Relaxed structures from a DFT study of GaN (P63mc) with Si on 2.78% of the N sites (1.2×10²¹ cm⁻³); periodic array of neutral dopants, at the undoped r2SCAN lattice

They can include metastable forms, forms that only their symmetry keeps from distorting, and reference structures, such as a clean host or a free molecule. Many lattices were held, and may come from another functional.

A doped cell (36 Ga, 35 N and 1 Si atoms, net moment 0.9 μB), relaxed in r2SCAN on the undoped crystal's lattice:
72
Lattice="4.7758 -8.2719 0 -4.7758 -8.2719 0 0 0 -10.3689" pbc="T T T"
Ga 0 -9.191 -10.367
Ga 0 -3.677 -10.35
Si 0 -14.706 -8.481
N -1.615 -11.906 -8.421
N 1.615 -11.906 -8.421
N -3.159 -9.233 -8.421
N 0 -9.191 -8.41
N 3.159 -9.233 -8.421
N -1.543 -6.435 -8.421
N 1.543 -6.435 -8.421
N 0 -3.677 -8.404
Ga -1.585 -10.107 -7.77
Ga 1.585 -10.106 -7.77
Ga 0 -7.36 -7.77
Ga -1.594 -4.597 -7.78
Ga 1.594 -4.598 -7.78
Ga 0 -1.836 -7.78
Ga -2.993 -7.463 -7.65
Ga 0 -12.647 -7.65
Ga 2.993 -7.463 -7.649
N -1.587 -10.107 -5.822
N 1.587 -10.107 -5.822
N 0 -7.358 -5.822
N -1.59 -4.594 -5.828
N 1.59 -4.594 -5.828
N 0 -1.84 -5.828
N 0 -12.809 -5.726
N -3.133 -7.382 -5.726
N 3.134 -7.382 -5.726
Ga 0 -14.705 -5.23
Ga -1.623 -11.929 -5.155
Ga 1.623 -11.929 -5.155
Ga -3.183 -9.227 -5.155
Ga 0 -9.191 -5.168
Ga 3.183 -9.227 -5.154
Ga -1.56 -6.416 -5.155
Ga 1.56 -6.416 -5.155
Ga 0 -3.676 -5.182
N 0 -14.706 -3.264
N -1.621 -11.935 -3.227
N 1.621 -11.935 -3.227
N -3.186 -9.223 -3.227
N 0 -9.191 -3.221
N 3.186 -9.223 -3.227
N -1.565 -6.416 -3.227
N 1.565 -6.416 -3.227
N 0 -3.676 -3.225
Ga 0 -12.839 -2.677
Ga -3.159 -7.367 -2.678
Ga 3.159 -7.367 -2.677
Ga -1.59 -10.109 -2.57
Ga 1.59 -10.11 -2.57
Ga 0 -7.355 -2.57
Ga -1.585 -4.591 -2.569
Ga 1.585 -4.591 -2.569
Ga 0 -1.846 -2.569
N 0 -12.807 -0.757
N -3.131 -7.383 -0.758
N 3.131 -7.383 -0.757
N -1.59 -10.109 -0.628
N 1.59 -10.109 -0.628
N 0 -7.355 -0.628
N -1.593 -4.596 -0.62
N 1.593 -4.596 -0.62
N 0 -1.837 -0.619
Ga 0 -14.706 -0.316
Ga -1.575 -11.954 -0.011
Ga 1.575 -11.954 -0.011
Ga -3.18 -9.174 -0.012
Ga 3.18 -9.174 -0.011
Ga -1.605 -6.446 -0.012
Ga 1.605 -6.446 -0.011
